Relaxed structures: C

Sheets with different numbers of (0001) layers were taken from layered C, stacked as in the bulk. Each sheet stands free in vacuum, and its atoms and in-plane lattice relaxed.

A sheet of C (R-3m), 1 layer, relaxed in r2SCAN+rVV10 (VASP):
2
Lattice="2.4574 0 0 -1.2287 2.1282 0 0 0 13.0006" pbc="T T F"
C 0 0 6.5
C 0 1.419 6.5

A sheet of C (R-3m), 1 layer, relaxed in LDA (Quantum ESPRESSO):
2
Lattice="2.4433 0 0 -1.2216 2.1159 0 0 0 13.0006" pbc="T T F"
C 0 0 6.5
C 0 1.411 6.5

A sheet of C (R-3m), 2 layers, relaxed in r2SCAN+rVV10 (VASP):
4
Lattice="2.4573 0 0 -1.2286 2.1281 0 0 0 16.5252" pbc="T T F"
C 0 0 6.464
C 0 1.419 6.464
C 0 0 10.061
C 0 1.419 10.061

A sheet of C (R-3m), 2 layers, relaxed in LDA (Quantum ESPRESSO):
4
Lattice="2.4433 0 0 -1.2216 2.116 0 0 0 16.5252" pbc="T T F"
C 0 0 6.45
C 0 1.411 6.45
C 0 0 10.075
C 0 1.411 10.075

A sheet of C (R-3m), 3 layers, relaxed in r2SCAN+rVV10 (VASP):
6
Lattice="2.4573 0 0 -1.2286 2.1281 0 0 0 19.8316" pbc="T T F"
C 0 0 6.438
C 0 1.419 6.438
C 0 0 10.021
C 0 1.419 10.021
C 1.229 0.709 13.398
C 0 1.419 13.398

A sheet of C (R-3m), 3 layers, relaxed in LDA (Quantum ESPRESSO):
6
Lattice="2.4434 0 0 -1.2217 2.116 0 0 0 19.8316" pbc="T T F"
C 0 0 6.427
C 0 1.411 6.426
C 0 0 10.046
C 0 1.411 10.046
C 1.222 0.705 13.384
C 0 1.411 13.384

A sheet of C (R-3m), 5 layers, relaxed in r2SCAN+rVV10 (VASP):
10
Lattice="2.4572 0 0 -1.2286 2.128 0 0 0 26.6627" pbc="T T F"
C 0 0 6.421
C 0 1.419 6.421
C 0 0 9.989
C 0 1.419 9.989
C 1.229 0.709 13.339
C 0 1.419 13.339
C 1.229 0.709 16.885
C 0 1.419 16.885
C 0 0 20.241
C 1.229 0.709 20.24

A sheet of C (R-3m), 5 layers, relaxed in LDA (Quantum ESPRESSO):
10
Lattice="2.4433 0 0 -1.2217 2.116 0 0 0 26.6627" pbc="T T F"
C 0 0 6.369
C 0 1.411 6.369
C 0 0 9.984
C 0 1.411 9.985
C 1.222 0.705 13.318
C 0 1.411 13.318
C 1.222 0.705 16.933
C 0 1.411 16.933
C 0 0 20.27
C 1.222 0.705 20.27
